Relaxed structures: Cd3Zn5S5Se3

In Cd3Zn5S5Se3, one Zn atom in 10 (site 3 of 5) was replaced by Mg, Hg or Bi. All runs used one cell of 32 atoms, in which the atoms and the lattice relaxed.

Cd3Zn5S5Se3 (Pm), relaxed in r2SCAN:
{"group": "Pm", "cell": {"a": 6.934, "b": 3.994, "c": 13.393, "beta": 99.88}, "sites": [["Cd", "1a", 0.5071, 0, 0.0198], ["Cd", "1a", 0.7483, 0, 0.7418], ["Cd", "1b", 0.2451, 0.5, 0.7377], ["S", "1a", 0.0536, 0, 0.6646], ["S", "1a", 0.3122, 0, 0.4372], ["S", "1a", 0.5706, 0, 0.2104], ["S", "1b", 0.5566, 0.5, 0.6669], ["S", "1b", 0.8124, 0.5, 0.4378], ["Se", "1a", 0.8266, 0, 0.9418], ["Se", "1b", 0.0643, 0.5, 0.1955], ["Se", "1b", 0.2994, 0.5, 0.9368], ["Zn", "1a", 0.259, 0, 0.2601], ["Zn", "1a", 0.9961, 0, 0.4888], ["Zn", "1b", 0.0038, 0.5, 0.0092], ["Zn", "1b", 0.4967, 0.5, 0.4903], ["Zn", "1b", 0.7483, 0.5, 0.2615]]}

Cd3Zn5S5Se3 (Pm), relaxed in PBEsol:
{"group": "Pm", "cell": {"a": 6.886, "b": 3.967, "c": 13.291, "beta": 99.89}, "sites": [["Cd", "1a", 0.5072, 0, 0.0196], ["Cd", "1a", 0.7482, 0, 0.7417], ["Cd", "1b", 0.2452, 0.5, 0.7377], ["S", "1a", 0.0537, 0, 0.665], ["S", "1a", 0.3124, 0, 0.4375], ["S", "1a", 0.5706, 0, 0.2101], ["S", "1b", 0.5567, 0.5, 0.6673], ["S", "1b", 0.8124, 0.5, 0.438], ["Se", "1a", 0.8263, 0, 0.9414], ["Se", "1b", 0.0642, 0.5, 0.1957], ["Se", "1b", 0.2996, 0.5, 0.9367], ["Zn", "1a", 0.2593, 0, 0.26], ["Zn", "1a", 0.9961, 0, 0.4887], ["Zn", "1b", 0.0036, 0.5, 0.0092], ["Zn", "1b", 0.4967, 0.5, 0.4903], ["Zn", "1b", 0.7478, 0.5, 0.2612]]}

Cd3Zn5S5Se3 (Pm), relaxed in r2SCAN+D3(BJ)-ATM:
{"group": "Pm", "cell": {"a": 6.905, "b": 3.977, "c": 13.347, "beta": 99.87}, "sites": [["Cd", "1a", 0.5071, 0, 0.0202], ["Cd", "1a", 0.7483, 0, 0.7421], ["Cd", "1b", 0.2453, 0.5, 0.7378], ["S", "1a", 0.0534, 0, 0.6644], ["S", "1a", 0.3121, 0, 0.4372], ["S", "1a", 0.5707, 0, 0.2106], ["S", "1b", 0.5566, 0.5, 0.6666], ["S", "1b", 0.8125, 0.5, 0.4378], ["Se", "1a", 0.8265, 0, 0.9417], ["Se", "1b", 0.0643, 0.5, 0.1955], ["Se", "1b", 0.2994, 0.5, 0.9367], ["Zn", "1a", 0.2588, 0, 0.2601], ["Zn", "1a", 0.996, 0, 0.4886], ["Zn", "1b", 0.0038, 0.5, 0.0092], ["Zn", "1b", 0.4967, 0.5, 0.4901], ["Zn", "1b", 0.7484, 0.5, 0.2615]]}

Cd3Zn5S5Se3 (Pm), relaxed in PBE0-1/3:
{"group": "Pm", "cell": {"a": 6.95, "b": 4.005, "c": 13.401, "beta": 99.91}, "sites": [["Cd", "1a", 0.245, 0, 0.7377], ["Cd", "1b", 0.5067, 0.5, 0.0184], ["Cd", "1b", 0.7481, 0.5, 0.7414], ["S", "1a", 0.557, 0, 0.6685], ["S", "1a", 0.8123, 0, 0.438], ["S", "1b", 0.0543, 0.5, 0.6662], ["S", "1b", 0.3125, 0.5, 0.4376], ["S", "1b", 0.5701, 0.5, 0.2089], ["Se", "1a", 0.0643, 0, 0.1955], ["Se", "1a", 0.3002, 0, 0.9368], ["Se", "1b", 0.8257, 0.5, 0.9412], ["Zn", "1a", 0.0035, 0, 0.0086], ["Zn", "1a", 0.497, 0, 0.4911], ["Zn", "1a", 0.7479, 0, 0.261], ["Zn", "1b", 0.2591, 0.5, 0.2598], ["Zn", "1b", 0.9963, 0.5, 0.4894]]}

Cd3Zn5S5Se3 (Pm), relaxed in HSE06:
{"group": "Pm", "cell": {"a": 6.97, "b": 4.017, "c": 13.435, "beta": 99.91}, "sites": [["Cd", "1a", 0.245, 0, 0.7376], ["Cd", "1b", 0.5066, 0.5, 0.0184], ["Cd", "1b", 0.7481, 0.5, 0.7414], ["S", "1a", 0.5569, 0, 0.6684], ["S", "1a", 0.8123, 0, 0.438], ["S", "1b", 0.0542, 0.5, 0.6661], ["S", "1b", 0.3125, 0.5, 0.4376], ["S", "1b", 0.5702, 0.5, 0.2089], ["Se", "1a", 0.0643, 0, 0.1955], ["Se", "1a", 0.3001, 0, 0.9368], ["Se", "1b", 0.8258, 0.5, 0.9413], ["Zn", "1a", 0.0036, 0, 0.0086], ["Zn", "1a", 0.497, 0, 0.4911], ["Zn", "1a", 0.7478, 0, 0.2611], ["Zn", "1b", 0.2592, 0.5, 0.2598], ["Zn", "1b", 0.9963, 0.5, 0.4894]]}

Mg substituting for Zn (site 3 of 5) in Cd3Zn5S5Se3 (Pm), 1 in 10, relaxed in r2SCAN:
32
Lattice="0 -8.0175 0 6.9593 -4.0087 0.0048 -2.3108 4.0087 13.2162" pbc="T T T"
Se 4.73 -8.017 0.823
Se 1.071 -6.013 0.756
Se 4.732 -4.009 0.846
Se 1.071 -2.005 0.756
Cd 4.662 -8.017 3.449
Cd 1.148 -6 3.393
Cd 1.148 -2.017 3.393
Cd 4.649 -4.009 3.485
S 2.316 -8.017 4.315
S 5.814 -10.018 4.437
S 5.814 -6.017 4.437
S 2.313 -4.009 4.403
Zn 2.332 -4.009 6.741
Mg 2.324 0 6.739
Zn -1.157 -1.999 6.76
Zn -1.157 1.999 6.76
S 0.007 -4.009 7.429
S 3.518 -5.958 7.467
S 3.518 -2.06 7.467
S -0.058 0 7.456
Zn 3.453 -6 9.802
Zn 0.047 -4.009 9.76
Zn 3.453 -2.018 9.802
Zn 0.031 0 9.78
S 1.164 -6.014 10.439
S 1.164 -2.003 10.439
Se 4.651 -8.017 10.634
Se 4.653 -4.009 10.661
Cd 1.168 -6.019 12.961
Cd 1.168 -1.999 12.961
Zn 4.639 -8.017 13.099
Zn 4.643 -4.009 13.109

Mg substituting for Zn (site 3 of 5) in Cd3Zn5S5Se3 (Pm), 1 in 10, relaxed in PBEsol:
32
Lattice="0 -7.9663 0 6.9143 -3.9831 0.0045 -2.2963 3.9831 13.1144" pbc="T T T"
Se 4.697 -7.966 0.818
Se 1.065 -5.974 0.754
Se 4.699 -3.983 0.84
Se 1.065 -1.992 0.754
Cd 4.632 -7.966 3.423
Cd 1.14 -5.961 3.369
Cd 1.14 -2.006 3.369
Cd 4.618 -3.983 3.458
S 2.301 -7.966 4.268
S 5.775 -9.954 4.396
S 5.775 -5.979 4.396
S 2.298 -3.983 4.362
Zn 2.315 -3.983 6.686
Zn -1.149 -1.988 6.707
Mg 2.309 0 6.69
Zn -1.149 1.988 6.707
S 3.499 -5.911 7.407
S 0.007 -3.983 7.367
S 3.499 -2.055 7.407
S -0.066 0 7.398
Zn 3.429 -5.961 9.73
Zn 0.049 -3.983 9.688
Zn 3.429 -2.005 9.73
Zn 0.032 0 9.711
S 1.156 -5.976 10.362
S 1.156 -1.991 10.362
Se 4.622 -7.966 10.549
Se 4.623 -3.983 10.579
Cd 1.158 -5.981 12.865
Cd 1.158 -1.986 12.865
Zn 4.61 -7.966 12.997
Zn 4.614 -3.983 13.009

Mg substituting for Zn (site 3 of 5) in Cd3Zn5S5Se3 (Pm), 1 in 10, relaxed in r2SCAN+D3(BJ)-ATM:
32
Lattice="0 -7.9832 0 6.93 -3.9916 0.005 -2.3006 3.9916 13.17" pbc="T T T"
Se 4.709 -7.983 0.821
Se 1.067 -5.987 0.754
Se 4.711 -3.992 0.845
Se 1.067 -1.996 0.754
Cd 4.642 -7.983 3.437
Cd 1.143 -5.974 3.378
Cd 1.143 -2.009 3.378
Cd 4.628 -3.992 3.472
S 2.306 -7.983 4.303
S 5.79 -9.975 4.423
S 5.79 -5.991 4.423
S 2.303 -3.992 4.391
Zn 2.321 -3.992 6.72
Zn -1.152 -1.992 6.738
Mg 2.314 0 6.718
Zn -1.152 1.992 6.738
S 3.504 -5.932 7.44
S 0.007 -3.992 7.404
S 3.504 -2.051 7.44
S -0.057 0 7.43
Zn 0.046 -3.992 9.727
Zn 0.03 0 9.747
Zn 3.44 -5.974 9.768
Zn 3.44 -2.009 9.768
S 1.159 -5.988 10.4
S 1.159 -1.995 10.4
Se 4.632 -7.983 10.598
Se 4.634 -3.992 10.624
Cd 1.164 -5.994 12.911
Cd 1.164 -1.99 12.911
Zn 4.62 -7.983 13.052
Zn 4.624 -3.992 13.062

Mg substituting for Zn (site 3 of 5) in Cd3Zn5S5Se3 (Pm), 1 in 10, relaxed in PBE0-1/3:
32
Lattice="0 -8.0357 0 6.972 -4.0178 0.0034 -2.3175 4.0178 13.2191" pbc="T T T"
Se 4.733 -8.036 0.824
Se 1.077 -6.027 0.767
Se 4.734 -4.018 0.841
Se 1.077 -2.009 0.767
Cd 1.15 -6.017 3.404
Cd 1.15 -2.019 3.404
Cd 4.667 -8.036 3.451
Cd 4.657 -4.018 3.478
S 2.321 -8.036 4.309
S 5.821 -10.042 4.415
S 5.821 -6.03 4.415
S 2.319 -4.018 4.381
Zn 2.334 -4.018 6.73
Mg 2.328 0 6.732
Zn -1.161 -2.004 6.751
Zn -1.161 2.004 6.751
S 0.007 -4.018 7.426
S 3.518 -5.978 7.459
S 3.518 -2.058 7.459
S -0.05 0 7.452
Zn 3.456 -6.015 9.805
Zn 0.047 -4.018 9.766
Zn 3.456 -2.021 9.805
Zn 0.033 0 9.786
S 1.164 -6.028 10.46
S 1.164 -2.008 10.46
Se 4.659 -8.036 10.635
Se 4.66 -4.018 10.66
Cd 1.165 -6.031 12.982
Cd 1.165 -2.005 12.982
Zn 4.647 -8.036 13.107
Zn 4.65 -4.018 13.117

Mg substituting for Zn (site 3 of 5) in Cd3Zn5S5Se3 (Pm), 1 in 10, relaxed in HSE06:
32
Lattice="0 -8.0583 0 6.9918 -4.0292 0.0035 -2.3239 4.0292 13.2524" pbc="T T T"
Se 4.747 -8.058 0.826
Se 1.079 -6.044 0.768
Se 4.748 -4.029 0.843
Se 1.079 -2.015 0.768
Cd 1.154 -6.034 3.413
Cd 1.154 -2.024 3.413
Cd 4.68 -8.058 3.461
Cd 4.67 -4.029 3.488
S 2.328 -8.058 4.321
S 5.837 -10.07 4.428
S 5.837 -6.047 4.428
S 2.325 -4.029 4.393
Zn 2.341 -4.029 6.747
Zn -1.164 -2.01 6.769
Mg 2.335 0 6.75
Zn -1.164 2.01 6.769
S 0.007 -4.029 7.445
S 3.528 -5.995 7.478
S 3.528 -2.064 7.478
S -0.05 0 7.47
Zn 3.465 -6.032 9.83
Zn 0.048 -4.029 9.79
Zn 3.465 -2.027 9.83
Zn 0.033 0 9.81
S 1.168 -6.045 10.485
S 1.168 -2.014 10.485
Se 4.672 -8.058 10.661
Se 4.673 -4.029 10.687
Cd 1.169 -6.048 13.014
Cd 1.169 -2.011 13.014
Zn 4.66 -8.058 13.14
Zn 4.664 -4.029 13.15

Hg substituting for Zn (site 3 of 5) in Cd3Zn5S5Se3 (Pm), 1 in 10, relaxed in r2SCAN:
32
Lattice="0 -8.0401 0 6.9793 -4.02 0.0057 -2.3157 4.02 13.2398" pbc="T T T"
Se 1.07 -6.027 0.745
Se 1.07 -2.013 0.745
Se 4.747 -8.04 0.811
Se 4.746 -4.02 0.852
Cd 4.7 -8.04 3.44
Cd 1.139 -5.996 3.384
Cd 1.139 -2.044 3.384
Cd 4.663 -4.02 3.499
S 2.324 -8.04 4.204
S 5.831 -10.046 4.448
S 5.831 -6.034 4.448
S 2.32 -4.02 4.413
Zn 2.328 -4.02 6.75
Zn -1.154 -2.015 6.769
Hg 2.334 0 6.753
Zn -1.154 2.015 6.769
S 0.008 -4.02 7.447
S 3.563 -5.914 7.512
S 3.563 -2.126 7.512
S -0.126 0 7.501
Zn 3.464 -6.015 9.842
Zn 0.049 -4.02 9.784
Zn 3.464 -2.025 9.842
Zn 0.033 0 9.818
S 1.169 -6.031 10.461
S 1.169 -2.009 10.461
Se 4.665 -8.04 10.654
Se 4.669 -4.02 10.693
Cd 1.173 -6.038 12.99
Cd 1.173 -2.002 12.99
Zn 4.651 -8.04 13.123
Zn 4.658 -4.02 13.129

Hg substituting for Zn (site 3 of 5) in Cd3Zn5S5Se3 (Pm), 1 in 10, relaxed in PBEsol:
32
Lattice="0 -7.9834 0 6.9293 -3.9917 0.0051 -2.3001 3.9917 13.1394" pbc="T T T"
Se 1.064 -5.985 0.745
Se 1.064 -1.999 0.745
Se 4.711 -7.983 0.807
Se 4.71 -3.992 0.847
Cd 4.666 -7.983 3.415
Cd 1.131 -5.954 3.361
Cd 1.131 -2.029 3.361
Cd 4.629 -3.992 3.47
S 2.308 -7.983 4.172
S 5.788 -9.975 4.408
S 5.788 -5.991 4.408
S 2.303 -3.992 4.373
Zn 2.31 -3.992 6.697
Zn -1.146 -2.002 6.718
Hg 2.317 0 6.697
Zn -1.146 2.002 6.718
S 0.008 -3.992 7.388
S -0.12 0 7.44
S 3.534 -5.876 7.45
S 3.534 -2.108 7.45
Zn 0.05 -3.992 9.713
Zn 0.037 0 9.747
Zn 3.435 -5.973 9.768
Zn 3.435 -2.01 9.768
S 1.159 -5.988 10.386
S 1.159 -1.995 10.386
Se 4.632 -7.983 10.571
Se 4.635 -3.992 10.607
Cd 1.162 -5.996 12.894
Cd 1.162 -1.988 12.894
Zn 4.619 -7.983 13.023
Zn 4.625 -3.992 13.029

Hg substituting for Zn (site 3 of 5) in Cd3Zn5S5Se3 (Pm), 1 in 10, relaxed in r2SCAN+D3(BJ)-ATM:
32
Lattice="0 -8.0059 0 6.9501 -4.003 0.0059 -2.3055 4.003 13.1928" pbc="T T T"
Se 1.067 -6.001 0.742
Se 1.067 -2.004 0.742
Se 4.726 -8.006 0.809
Se 4.726 -4.003 0.852
Cd 4.682 -8.006 3.427
Cd 1.134 -5.969 3.369
Cd 1.134 -2.036 3.369
Cd 4.643 -4.003 3.486
S 2.314 -8.006 4.19
S 5.807 -10.003 4.435
S 5.807 -6.009 4.435
S 2.31 -4.003 4.401
Zn 2.317 -4.003 6.729
Zn -1.148 -2.008 6.748
Hg 2.323 0 6.73
Zn -1.148 2.008 6.748
S 0.008 -4.003 7.422
S 3.549 -5.888 7.486
S 3.549 -2.118 7.486
S -0.126 0 7.474
Zn 3.451 -5.989 9.807
Zn 0.048 -4.003 9.751
Zn 3.451 -2.017 9.807
Zn 0.033 0 9.784
S 1.164 -6.006 10.421
S 1.164 -2 10.421
Se 4.646 -8.006 10.617
Se 4.65 -4.003 10.655
Cd 1.169 -6.013 12.939
Cd 1.169 -1.993 12.939
Zn 4.633 -8.006 13.076
Zn 4.639 -4.003 13.083

Hg substituting for Zn (site 3 of 5) in Cd3Zn5S5Se3 (Pm), 1 in 10, relaxed in PBE0-1/3:
32
Lattice="0 -8.0559 0 6.9894 -4.028 0.0039 -2.3225 4.028 13.2459" pbc="T T T"
Se 4.748 -8.056 0.813
Se 1.078 -6.04 0.757
Se 4.746 -4.028 0.846
Se 1.078 -2.016 0.757
Cd 4.699 -8.056 3.442
Cd 1.143 -6.016 3.395
Cd 1.143 -2.04 3.395
Cd 4.669 -4.028 3.491
S 2.329 -8.056 4.214
S 5.836 -10.066 4.425
S 5.836 -6.046 4.425
S 2.324 -4.028 4.39
Zn 2.33 -4.028 6.739
Zn -1.158 -2.018 6.762
Hg 2.336 0 6.752
Zn -1.158 2.018 6.762
S 0.007 -4.028 7.445
S 3.558 -5.938 7.504
S 3.558 -2.118 7.504
S -0.112 0 7.496
Zn 3.465 -6.028 9.846
Zn 0.048 -4.028 9.792
Zn 3.465 -2.028 9.846
Zn 0.033 0 9.825
S 1.168 -6.043 10.485
S 1.168 -2.013 10.485
Se 4.67 -8.056 10.658
Se 4.673 -4.028 10.694
Cd 1.169 -6.048 13.012
Cd 1.169 -2.008 13.012
Zn 4.657 -8.056 13.134
Zn 4.663 -4.028 13.141

Hg substituting for Zn (site 3 of 5) in Cd3Zn5S5Se3 (Pm), 1 in 10, relaxed in HSE06:
32
Lattice="0 -8.0796 0 7.0101 -4.0398 0.004 -2.3291 4.0398 13.2805" pbc="T T T"
Se 4.763 -8.08 0.815
Se 1.08 -6.057 0.758
Se 4.761 -4.04 0.849
Se 1.08 -2.023 0.758
Cd 1.147 -6.033 3.404
Cd 1.147 -2.047 3.404
Cd 4.714 -8.08 3.451
Cd 4.683 -4.04 3.502
S 2.336 -8.08 4.222
S 5.853 -10.095 4.438
S 5.853 -6.064 4.438
S 2.33 -4.04 4.403
Zn 2.338 -4.04 6.757
Zn -1.162 -2.024 6.78
Hg 2.344 0 6.768
Zn -1.162 2.024 6.78
S 3.569 -5.954 7.525
S 0.008 -4.04 7.465
S 3.569 -2.126 7.525
S -0.113 0 7.516
Zn 0.049 -4.04 9.816
Zn 3.475 -6.045 9.872
Zn 3.475 -2.034 9.872
Zn 0.034 0 9.851
S 1.172 -6.06 10.512
S 1.172 -2.019 10.512
Se 4.684 -8.08 10.686
Se 4.687 -4.04 10.722
Cd 1.173 -6.066 13.047
Cd 1.173 -2.014 13.047
Zn 4.671 -8.08 13.168
Zn 4.677 -4.04 13.175

Bi substituting for Zn (site 3 of 5) in Cd3Zn5S5Se3 (Pm), 1 in 10, spin-polarized, relaxed in r2SCAN:
32
Lattice="0 -8.1253 0 7.0449 -4.0627 0.0123 -2.3251 4.0627 13.2424" pbc="T T T"
Se 1.078 -6.1 0.719
Se 1.078 -2.026 0.719
Se 4.78 -8.125 0.797
Se 4.788 -4.063 0.814
Cd 4.668 -8.125 3.434
Cd 1.175 -6.107 3.363
Cd 1.175 -2.018 3.363
Cd 4.713 -4.063 3.484
S 2.325 -8.125 4.233
S 2.333 -4.063 4.342
S 5.885 -10.138 4.384
S 5.885 -6.113 4.384
Zn -1.14 -6.073 6.678
Zn 2.337 -4.063 6.656
Zn -1.14 -2.052 6.678
Bi 2.39 0 7.308
S 0.019 -4.063 7.41
S 3.713 -5.79 7.546
S 3.713 -2.335 7.546
S -0.299 0 7.521
Zn 0.063 -4.063 9.774
Zn 0.016 0 9.847
Zn 3.524 -6.043 9.882
Zn 3.524 -2.082 9.882
S 1.189 -6.088 10.439
S 1.189 -2.038 10.439
Se 4.722 -8.125 10.628
Se 4.729 -4.063 10.767
Cd 1.191 -6.096 12.991
Cd 1.191 -2.03 12.991
Zn 4.708 -8.125 13.115
Zn 4.713 -4.063 13.195

Bi substituting for Zn (site 3 of 5) in Cd3Zn5S5Se3 (Pm), 1 in 10, spin-polarized, relaxed in PBEsol:
32
Lattice="0 -8.0702 0 6.9977 -4.0351 0.0084 -2.3168 4.0351 13.1042" pbc="T T T"
Se 1.079 -6.068 0.728
Se 1.079 -2.003 0.728
Se 4.735 -8.07 0.798
Se 4.753 -4.035 0.786
Cd 1.176 -6.083 3.346
Cd 1.176 -1.987 3.346
Cd 4.625 -8.07 3.408
Cd 4.678 -4.035 3.424
S 5.845 -10.073 4.313
S 2.315 -8.07 4.311
S 5.845 -6.068 4.313
S 2.317 -4.035 4.272
Zn -1.133 -6.022 6.596
Zn 2.305 -4.035 6.57
Zn -1.133 -2.048 6.596
Bi 2.361 0 7.237
S 0.014 -4.035 7.32
S 3.685 -5.744 7.448
S 3.685 -2.326 7.448
S -0.318 0 7.432
Zn 0.061 -4.035 9.676
Zn 0.013 0 9.747
Zn 3.493 -6.004 9.773
Zn 3.493 -2.066 9.773
S 1.176 -6.048 10.316
S 1.176 -2.022 10.316
Se 4.687 -8.07 10.498
Se 4.691 -4.035 10.659
Cd 1.174 -6.052 12.844
Cd 1.174 -2.018 12.844
Zn 4.672 -8.07 12.966
Zn 4.676 -4.035 13.081

Bi substituting for Zn (site 3 of 5) in Cd3Zn5S5Se3 (Pm), 1 in 10, spin-polarized, relaxed in r2SCAN+D3(BJ)-ATM:
32
Lattice="0 -8.0923 0 7.0156 -4.0461 0.0121 -2.3158 4.0461 13.1875" pbc="T T T"
Se 1.075 -6.077 0.718
Se 1.075 -2.015 0.718
Se 4.757 -8.092 0.795
Se 4.768 -4.046 0.809
Cd 1.173 -6.086 3.349
Cd 1.173 -2.006 3.349
Cd 4.646 -8.092 3.42
Cd 4.693 -4.046 3.467
S 2.315 -8.092 4.239
S 2.323 -4.046 4.322
S 5.862 -10.096 4.364
S 5.862 -6.088 4.364
Zn -1.133 -6.045 6.649
Zn 2.323 -4.046 6.628
Zn -1.133 -2.047 6.649
Bi 2.379 0 7.29
S 0.018 -4.046 7.378
S 3.699 -5.763 7.511
S 3.699 -2.329 7.511
S -0.302 0 7.488
Zn 0.061 -4.046 9.735
Zn 3.51 -6.018 9.84
Zn 3.51 -2.075 9.84
Zn 0.013 0 9.806
S 1.183 -6.062 10.391
S 1.183 -2.03 10.391
Se 4.703 -8.092 10.581
Se 4.709 -4.046 10.726
Cd 1.186 -6.071 12.931
Cd 1.186 -2.021 12.931
Zn 4.689 -8.092 13.057
Zn 4.693 -4.046 13.146

Bi substituting for Zn (site 3 of 5) in Cd3Zn5S5Se3 (Pm), 1 in 10, spin-polarized, relaxed in PBE0-1/3:
32
Lattice="0 -8.1396 0 7.055 -4.0698 0.0098 -2.3332 4.0698 13.2554" pbc="T T T"
Se 1.086 -6.11 0.729
Se 1.086 -2.03 0.729
Se 4.781 -8.14 0.795
Se 4.788 -4.07 0.81
Cd 4.676 -8.14 3.433
Cd 1.177 -6.121 3.373
Cd 1.177 -2.019 3.373
Cd 4.717 -4.07 3.478
S 2.334 -8.14 4.216
S 2.337 -4.07 4.326
S 5.891 -10.159 4.367
S 5.891 -6.121 4.367
Zn -1.147 -6.084 6.676
Zn 2.339 -4.07 6.651
Zn -1.147 -2.055 6.676
Bi 2.385 0 7.308
S 0.017 -4.07 7.411
S 3.705 -5.814 7.547
S 3.705 -2.325 7.547
S -0.292 0 7.527
Zn 0.061 -4.07 9.784
Zn 3.525 -6.054 9.895
Zn 3.525 -2.085 9.895
Zn 0.013 0 9.864
S 1.188 -6.099 10.468
S 1.188 -2.041 10.468
Se 4.727 -8.14 10.637
Se 4.732 -4.07 10.774
Cd 1.187 -6.105 13.019
Cd 1.187 -2.034 13.019
Zn 4.713 -8.14 13.133
Zn 4.716 -4.07 13.211

Bi substituting for Zn (site 3 of 5) in Cd3Zn5S5Se3 (Pm), 1 in 10, spin-polarized, relaxed in HSE06:
32
Lattice="0 -8.1613 0 7.0746 -4.0807 0.0101 -2.3392 4.0807 13.2902" pbc="T T T"
Se 1.089 -6.126 0.731
Se 1.089 -2.035 0.731
Se 4.795 -8.161 0.799
Se 4.802 -4.081 0.813
Cd 4.687 -8.161 3.444
Cd 1.181 -6.139 3.382
Cd 1.181 -2.022 3.382
Cd 4.731 -4.081 3.489
S 2.34 -8.161 4.237
S 2.344 -4.081 4.338
S 5.908 -10.185 4.38
S 5.908 -6.137 4.38
Zn -1.15 -6.101 6.693
Zn 2.346 -4.081 6.669
Zn -1.15 -2.06 6.693
Bi 2.392 0 7.325
S 0.017 -4.081 7.431
S -0.293 0 7.546
S 3.716 -5.829 7.566
S 3.716 -2.332 7.566
Zn 0.062 -4.081 9.81
Zn 3.534 -6.073 9.919
Zn 3.534 -2.088 9.919
Zn 0.017 0 9.888
S 1.192 -6.115 10.495
S 1.192 -2.047 10.495
Se 4.74 -8.161 10.666
Se 4.746 -4.081 10.8
Cd 1.191 -6.121 13.053
Cd 1.191 -2.04 13.053
Zn 4.726 -8.161 13.167
Zn 4.729 -4.081 13.243
